Relaxed structures: MnRh2S4

In MnRh2S4, one Rh atom in 8 was replaced by Al, Pd or Pt. All runs used one cell of 28 atoms, in which the atoms and the lattice relaxed.

MnRh2S4 (I41/amd), spin-polarized, relaxed in r2SCAN (our DFT code):
{"group": "I4_1/amd", "origin": 2, "cell": {"a": 7.079, "c": 10.013}, "sites": [["Mn", "4a", 0, 0.25, 0.875], ["Rh", "8d", 0, 0, 0.5], ["S", "16h", 0, 0.0262, 0.2632]]}

MnRh2S4 (started in I41/amd), spin-polarized, relaxed in PBEsol (our DFT code):
{"group": "Fd-3m", "origin": 2, "cell": {"a": 9.82}, "sites": [["Mn", "8b", 0.125, 0.125, 0.625], ["Rh", "16c", 0, 0, 0], ["S", "32e", 0.0108, 0.0108, 0.2392]]}

MnRh2S4 (I41/amd), spin-polarized, relaxed in BEEF-vdW (VASP):
{"group": "I4_1/amd", "origin": 2, "cell": {"a": 7.121, "c": 10.076}, "sites": [["Mn", "4a", 0, 0.25, 0.875], ["Rh", "8d", 0, 0, 0.5], ["S", "16h", 0, 0.0247, 0.2625]]}

MnRh2S4 (I41/amd), spin-polarized, relaxed in r2SCAN+rVV10 (our DFT code):
{"group": "I4_1/amd", "origin": 2, "cell": {"a": 7.05, "c": 9.974}, "sites": [["Mn", "4a", 0, 0.25, 0.875], ["Rh", "8d", 0, 0, 0.5], ["S", "16h", 0, 0.0254, 0.2628]]}

MnRh2S4 (I41/amd), spin-polarized, relaxed in HSE06 (our DFT code):
{"group": "I4_1/amd", "origin": 2, "cell": {"a": 7.097, "c": 10.035}, "sites": [["Mn", "4a", 0, 0.25, 0.875], ["Rh", "8d", 0, 0, 0.5], ["S", "16h", 0, 0.03, 0.265]]}

Al substituting for Rh in MnRh2S4 (I41/amd), 1 in 8, spin-polarized, relaxed in r2SCAN (our DFT code):
{"group": "P2/m", "cell": {"a": 7.06, "b": 7.11, "c": 10.02, "beta": 90.53}, "sites": [["Al", "1g", 0.5, 0, 0.5], ["Mn", "2m", 0.2484, 0, 0.8775], ["Mn", "2n", 0.2454, 0.5, 0.6256], ["Rh", "1b", 0, 0.5, 0], ["Rh", "1c", 0, 0, 0.5], ["Rh", "1e", 0.5, 0.5, 0], ["Rh", "4o", 0.252, 0.25, 0.2505], ["S", "2m", 0.0282, 0, 0.2634], ["S", "2m", 0.4773, 0, 0.2603], ["S", "2n", 0.0292, 0.5, 0.2364], ["S", "2n", 0.475, 0.5, 0.2366], ["S", "4o", 0.2483, 0.2263, 0.4882], ["S", "4o", 0.2499, 0.2766, 0.0143]]}

Al substituting for Rh in MnRh2S4 (I41/amd), 1 in 8, spin-polarized, relaxed in PBEsol (our DFT code):
28
Lattice="0 4.9456 -4.9456 -0.0417 4.8998 4.8998 9.846 -0.0415 -0.0415" pbc="T T T"
Rh 8.62 3.687 -3.733
S 8.491 3.558 -1.388
Rh 8.62 1.213 -1.259
Rh 6.143 3.672 -1.274
Rh 3.666 6.131 -1.289
S 1.31 6.263 -1.344
S 3.796 3.786 -1.16
S 6.01 6.022 -1.171
Mn 9.81 4.903 -0.043
S 8.675 1.098 1.098
S 6.01 3.774 1.077
S 3.778 6.003 1.058
S 1.089 8.684 1.077
Al 1.22 1.22 1.22
Rh 3.666 3.657 1.185
Rh 6.122 6.121 1.176
S 3.611 1.3 1.3
S 1.31 3.601 1.317
S 8.466 6.24 1.294
S 6.234 8.469 1.275
Mn 7.335 2.435 2.435
Mn 2.436 7.341 2.395
S 3.548 3.537 3.537
S 6.234 6.221 3.523
Rh 1.2 3.67 3.67
S 1.089 6.022 3.738
S 8.697 3.761 3.761
Mn 4.91 4.864 4.864

Al substituting for Rh in MnRh2S4 (I41/amd), 1 in 8, spin-polarized, relaxed in BEEF-vdW (VASP):
{"group": "P2/m", "cell": {"a": 7.099, "b": 7.155, "c": 10.081, "beta": 90.58}, "sites": [["Al", "1g", 0.5, 0, 0.5], ["Mn", "2m", 0.2476, 0, 0.8774], ["Mn", "2n", 0.2449, 0.5, 0.6256], ["Rh", "1b", 0, 0.5, 0], ["Rh", "1c", 0, 0, 0.5], ["Rh", "1e", 0.5, 0.5, 0], ["Rh", "4o", 0.2526, 0.2499, 0.2506], ["S", "2m", 0.0274, 0, 0.2629], ["S", "2m", 0.4795, 0, 0.2606], ["S", "2n", 0.0283, 0.5, 0.2371], ["S", "2n", 0.4767, 0.5, 0.2373], ["S", "4o", 0.2493, 0.227, 0.489], ["S", "4o", 0.2499, 0.2752, 0.0137]]}

Al substituting for Rh in MnRh2S4 (I41/amd), 1 in 8, spin-polarized, relaxed in r2SCAN+rVV10 (our DFT code):
{"group": "P2/m", "cell": {"a": 7.033, "b": 7.083, "c": 9.982, "beta": 90.53}, "sites": [["Al", "1g", 0.5, 0, 0.5], ["Mn", "2m", 0.2482, 0, 0.8777], ["Mn", "2n", 0.2455, 0.5, 0.6259], ["Rh", "1b", 0, 0.5, 0], ["Rh", "1c", 0, 0, 0.5], ["Rh", "1e", 0.5, 0.5, 0], ["Rh", "4o", 0.252, 0.25, 0.2505], ["S", "2m", 0.0275, 0, 0.263], ["S", "2m", 0.4781, 0, 0.26], ["S", "2n", 0.0286, 0.5, 0.2367], ["S", "2n", 0.4757, 0.5, 0.237], ["S", "4o", 0.2484, 0.227, 0.4885], ["S", "4o", 0.2498, 0.276, 0.0139]]}

Al substituting for Rh in MnRh2S4 (I41/amd), 1 in 8, spin-polarized, relaxed in HSE06 (our DFT code):
28
Lattice="0 5.0399 -5.0399 -0.0345 5.003 5.003 10.0385 -0.0343 -0.0343" pbc="T T T"
Rh 8.788 3.759 -3.799
S 6.436 3.605 -3.649
S 6.436 1.391 -1.435
S 8.625 3.599 -1.441
S 1.375 6.423 -1.406
Rh 8.788 1.241 -1.281
Rh 6.265 3.749 -1.291
Rh 3.743 6.258 -1.3
S 3.905 3.899 -1.141
S 6.096 6.107 -1.146
Mn 10.019 5.013 -0.027
S 8.891 1.087 1.087
S 6.096 3.893 1.067
S 3.893 6.095 1.055
S 1.083 8.902 1.073
Al 1.246 1.247 1.247
Rh 3.743 3.74 1.218
Rh 6.249 6.251 1.211
S 3.64 1.371 1.371
S 1.375 3.634 1.383
S 8.604 6.407 1.367
Mn 2.476 7.488 2.448
Mn 7.484 2.481 2.481
S 3.59 3.581 3.581
Rh 1.229 3.748 3.748
S 8.907 3.88 3.88
S 1.083 6.113 3.862
Mn 5.012 4.981 4.981

Pd substituting for Rh in MnRh2S4 (I41/amd), 1 in 8, spin-polarized, relaxed in r2SCAN (our DFT code):
28
Lattice="0 5.0134 -5.0134 -0.0108 5.0236 5.0236 10.0015 -0.0108 -0.0108" pbc="T T T"
S 6.377 3.623 -3.631
S 6.377 1.383 -1.391
S 8.624 3.622 -1.391
Rh 6.248 3.756 -1.258
S 1.374 6.417 -1.306
Rh 3.749 6.268 -1.246
S 3.873 3.889 -1.124
S 6.12 6.129 -1.124
Mn 4.996 0.002 0.002
Mn 9.989 5.033 0.02
S 8.869 1.106 1.106
S 6.12 3.889 1.115
S 3.883 6.128 1.115
S 1.111 8.839 1.116
Pd 1.247 1.255 1.255
Rh 3.749 3.768 1.255
Rh 6.243 6.268 1.254
Rh 8.737 8.768 1.253
S 3.627 1.393 1.393
S 1.374 3.707 1.404
S 8.601 6.407 1.393
Mn 7.498 2.497 2.497
Mn 2.496 7.502 2.489
S 3.619 3.633 3.633
Rh 1.243 3.766 3.766
S 1.111 6.129 3.826
Rh 8.737 6.267 3.754
S 8.869 3.888 3.888

Pd substituting for Rh in MnRh2S4 (I41/amd), 1 in 8, spin-polarized, relaxed in BEEF-vdW (VASP):
28
Lattice="0 5.0432 -5.0432 -0.0131 5.0521 5.0521 10.0611 -0.0132 -0.0132" pbc="T T T"
S 6.408 3.65 -3.661
S 6.408 1.382 -1.393
S 8.683 3.651 -1.393
Rh 6.285 3.776 -1.267
Rh 3.77 6.304 -1.253
S 1.373 6.444 -1.302
S 3.887 3.902 -1.141
S 6.162 6.17 -1.141
Mn 5.028 0.005 0.005
Mn -0.007 5.076 0.033
S 8.904 1.117 1.117
S 6.162 3.903 1.127
S 3.898 6.172 1.129
S 1.123 8.877 1.131
Pd 1.254 1.262 1.262
Rh 3.77 3.79 1.26
Rh 6.279 6.302 1.259
Rh 8.787 8.815 1.258
S 3.665 1.393 1.393
S 1.373 3.741 1.401
S 8.66 6.433 1.39
Mn 7.541 2.505 2.505
Mn 2.5 7.542 2.499
S 3.647 3.662 3.662
Rh 1.248 3.787 3.787
S 1.123 6.174 3.834
Rh 8.787 6.301 3.772
S 8.911 3.9 3.9

Pd substituting for Rh in MnRh2S4 (I41/amd), 1 in 8, spin-polarized, relaxed in r2SCAN+rVV10 (our DFT code):
28
Lattice="0 4.9922 -4.9922 -0.0107 5.0017 5.0017 9.9606 -0.0107 -0.0107" pbc="T T T"
S 6.347 3.611 -3.62
S 6.347 1.372 -1.381
S 8.593 3.611 -1.381
Rh 6.223 3.74 -1.252
S 1.364 6.384 -1.301
Rh 3.733 6.241 -1.242
S 3.853 3.868 -1.124
S 6.098 6.107 -1.123
Mn 4.978 0.001 0.001
Mn 9.947 5.009 0.017
S 8.825 1.106 1.106
S 6.098 3.869 1.115
S 3.862 6.107 1.115
S 1.11 8.801 1.116
Pd 1.242 1.249 1.249
Rh 3.733 3.751 1.249
Rh 6.217 6.241 1.249
Rh 8.702 8.731 1.248
S 3.621 1.382 1.382
S 1.364 3.692 1.392
S 8.573 6.375 1.382
Mn 7.466 2.487 2.487
Mn 2.486 7.473 2.48
S 3.608 3.621 3.621
Rh 1.237 3.75 3.75
Rh 8.702 6.24 3.739
S 1.11 6.108 3.808
S 8.828 3.868 3.868

Pt substituting for Rh in MnRh2S4 (I41/amd), 1 in 8, spin-polarized, relaxed in r2SCAN (our DFT code):
28
Lattice="0 5.0064 -5.0064 0.0012 5.0222 5.0222 10.0139 0.0012 0.0012" pbc="T T T"
S 6.386 3.624 -3.62
S 6.386 1.386 -1.382
S 8.634 3.627 -1.38
S 1.384 6.404 -1.329
Rh 6.26 3.759 -1.247
Rh 3.762 6.269 -1.236
S 3.884 3.891 -1.115
S 6.132 6.133 -1.112
Mn 9.995 5.022 0.016
S 8.88 1.118 1.118
S 6.132 3.894 1.126
S 3.892 6.135 1.128
S 1.122 8.872 1.124
Pt 1.251 1.263 1.263
Rh 3.762 3.771 1.262
Rh 6.261 6.27 1.263
Rh 8.758 8.771 1.266
S 3.636 1.396 1.396
S 1.384 3.677 1.397
S 8.63 6.407 1.4
Mn 7.506 2.513 2.513
Mn 2.524 7.517 2.511
S 3.631 3.64 3.64
Rh 1.251 3.763 3.763
Rh 8.758 6.272 3.765
S 8.885 3.894 3.894
S 1.122 6.13 3.866
Mn 5.011 5.02 5.02

Pt substituting for Rh in MnRh2S4 (I41/amd), 1 in 8, spin-polarized, relaxed in PBEsol (our DFT code):
28
Lattice="0 4.9087 -4.9087 0.0088 4.9159 4.9159 9.8352 0.0087 0.0087" pbc="T T T"
S 6.252 3.58 -3.57
Mn 2.47 2.461 -2.447
S 6.252 1.339 -1.329
S 8.501 3.584 -1.325
S 1.351 6.25 -1.294
Rh 6.149 3.689 -1.219
Rh 3.701 6.149 -1.212
S 3.797 3.794 -1.115
S 6.046 6.039 -1.111
Mn 9.828 4.916 0.007
S 8.672 1.126 1.126
S 6.046 3.798 1.131
S 3.802 6.043 1.135
S 1.121 8.67 1.126
Pt 1.232 1.23 1.23
Rh 3.701 3.697 1.24
Rh 6.154 6.147 1.238
Rh 8.606 8.597 1.236
S 3.627 1.343 1.343
S 1.351 3.615 1.341
S 8.505 6.25 1.341
Mn 7.367 2.466 2.466
S 3.599 3.594 3.594
Rh 1.236 3.688 3.688
Rh 8.606 6.145 3.688
S 8.707 3.791 3.791
S 1.121 6.035 3.761
Mn 4.942 4.916 4.916

Pt substituting for Rh in MnRh2S4 (I41/amd), 1 in 8, spin-polarized, relaxed in BEEF-vdW (VASP):
28
Lattice="0 5.0412 -5.0412 -0.0004 5.0512 5.0512 10.0721 -0.0005 -0.0005" pbc="T T T"
S 6.415 3.656 -3.651
S 6.415 1.39 -1.385
S 8.692 3.658 -1.384
Rh 6.296 3.785 -1.257
S 1.385 6.438 -1.338
Rh 3.784 6.308 -1.249
S 3.898 3.908 -1.133
S 6.174 6.179 -1.128
Mn 10.056 5.056 0.015
S 8.916 1.129 1.129
S 6.174 3.913 1.138
S 3.904 6.178 1.137
S 1.132 8.923 1.134
Pt 1.26 1.269 1.269
Rh 3.784 3.792 1.267
Rh 6.296 6.309 1.268
Rh 8.805 8.825 1.269
S 3.676 1.395 1.395
S 1.385 3.703 1.397
S 8.688 6.44 1.399
Mn 7.545 2.523 2.523
Mn 2.533 7.559 2.517
S 3.661 3.666 3.666
Rh 1.257 3.786 3.786
Rh 8.805 6.31 3.784
S 8.926 3.909 3.909
S 1.132 6.175 3.882
Mn 5.043 5.044 5.044

Pt substituting for Rh in MnRh2S4 (I41/amd), 1 in 8, spin-polarized, relaxed in r2SCAN+rVV10 (our DFT code):
28
Lattice="0 4.9844 -4.9844 0.0038 4.9992 4.9992 9.9787 0.0037 0.0037" pbc="T T T"
S 6.361 3.614 -3.609
S 6.361 1.376 -1.371
S 8.607 3.617 -1.367
S 1.379 6.369 -1.325
Rh 6.238 3.744 -1.241
Rh 3.75 6.242 -1.23
S 3.869 3.871 -1.113
S 6.114 6.111 -1.111
Mn 9.961 4.999 0.015
S 8.841 1.12 1.12
S 6.114 3.874 1.127
S 3.875 6.114 1.13
S 1.122 8.83 1.124
Pt 1.247 1.255 1.255
Rh 3.75 3.754 1.258
Rh 6.241 6.243 1.258
Rh 8.729 8.734 1.261
S 3.633 1.385 1.385
S 1.379 3.66 1.385
S 8.606 6.374 1.389
Mn 7.478 2.506 2.506
Mn 2.519 7.49 2.505
S 3.625 3.63 3.63
Rh 1.249 3.746 3.746
Rh 8.729 6.245 3.75
S 1.122 6.109 3.846
S 8.853 3.874 3.874
Mn 4.998 5 5
